Relaxed structures: Mo2SSe3

The amount of Cr in Mo2SSe3 was varied, by putting it in place of one Mo atom (next to 6 Se) in cells of 24 and 12 atoms. In each cell the atoms and the lattice relaxed.

Mo2SSe3 (P3m1), relaxed in rev-vdW-DF2 (VASP):
{"group": "P3m1", "cell": {"a": 3.268, "c": 12.858}, "sites": [["Mo", "1b", "1/3", "2/3", 0.2473], ["Mo", "1c", "2/3", "1/3", 0.7574], ["S", "1b", "1/3", "2/3", 0.8758], ["Se", "1b", "1/3", "2/3", 0.625], ["Se", "1c", "2/3", "1/3", 0.1158], ["Se", "1c", "2/3", "1/3", 0.3786]]}

Cr substituting for Mo (next to 6 Se) in Mo2SSe3 (P3m1), 12.5% Cr, relaxed in rev-vdW-DF2 (VASP) (doubtful):
{"group": "P3m1", "cell": {"a": 6.513, "c": 12.823}, "sites": [["Cr", "1a", 0, 0, 0.2474], ["Mo", "1c", "2/3", "1/3", 0.7575], ["Mo", "3d", 0.1667, 0.3333, 0.7575], ["Mo", "3d", 0.5011, 0.0022, 0.2473], ["S", "1a", 0, 0, 0.8764], ["S", "3d", 0.0002, 0.5001, 0.8765], ["Se", "1a", 0, 0, 0.6245], ["Se", "1c", "2/3", "1/3", 0.1142], ["Se", "1c", "2/3", "1/3", 0.3801], ["Se", "3d", 0.0002, 0.5001, 0.6244], ["Se", "3d", 0.1617, 0.3234, 0.119], ["Se", "3d", 0.1618, 0.3235, 0.3754]]}
